Relaxed structures: HfNb4C2N3

In HfNb4C2N3 at 8 GPa, every Nb atom was replaced by V or Ta. Each began in the structure of HfNb4C2N3, and the atoms and the lattice relaxed at 8 GPa within its symmetry.

HfNb4C2N3 (R3m), at 8 GPa, relaxed in TPSS (VASP):
{"group": "R3m", "cell": {"a": 3.149, "c": 38.756}, "sites": [["C", "3a", 0, 0, 0.4006], ["C", "3a", 0, 0, 0.5992], ["Hf", "3a", 0, 0, 0.7007], ["N", "3a", 0, 0, 0.1997], ["N", "3a", 0, 0, 0.801], ["N", "3a", 0, 0, 0], ["Nb", "3a", 0, 0, 0.1002], ["Nb", "3a", 0, 0, 0.2977], ["Nb", "3a", 0, 0, 0.4997], ["Nb", "3a", 0, 0, 0.9012]]}

HfV4C2N3 (R3m), at 8 GPa, relaxed in PBEsol (VASP):
{"group": "R3m", "cell": {"a": 2.944, "c": 35.948}, "sites": [["C", "3a", 0, 0, 0.4028], ["C", "3a", 0, 0, 0.5946], ["Hf", "3a", 0, 0, 0.2996], ["N", "3a", 0, 0, 0.0046], ["N", "3a", 0, 0, 0.1967], ["N", "3a", 0, 0, 0.8004], ["V", "3a", 0, 0, 0.1001], ["V", "3a", 0, 0, 0.4991], ["V", "3a", 0, 0, 0.7048], ["V", "3a", 0, 0, 0.8971]]}

HfV4C2N3 (R3m), at 8 GPa, relaxed in TPSS (VASP):
{"group": "R3m", "cell": {"a": 2.971, "c": 36.223}, "sites": [["C", "3a", 0, 0, 0.4027], ["C", "3a", 0, 0, 0.5948], ["Hf", "3a", 0, 0, 0.2996], ["N", "3a", 0, 0, 0.0044], ["N", "3a", 0, 0, 0.1968], ["N", "3a", 0, 0, 0.8004], ["V", "3a", 0, 0, 0.0999], ["V", "3a", 0, 0, 0.4992], ["V", "3a", 0, 0, 0.7049], ["V", "3a", 0, 0, 0.8973]]}

HfTa4C2N3 (R3m), at 8 GPa, relaxed in TPSS (VASP):
{"group": "R3m", "cell": {"a": 3.128, "c": 38.505}, "sites": [["C", "3a", 0, 0, 0.4009], ["C", "3a", 0, 0, 0.5984], ["Hf", "3a", 0, 0, 0.299], ["N", "3a", 0, 0, 0.0013], ["N", "3a", 0, 0, 0.1988], ["N", "3a", 0, 0, 0.8004], ["Ta", "3a", 0, 0, 0.0988], ["Ta", "3a", 0, 0, 0.5001], ["Ta", "3a", 0, 0, 0.7025], ["Ta", "3a", 0, 0, 0.8998]]}
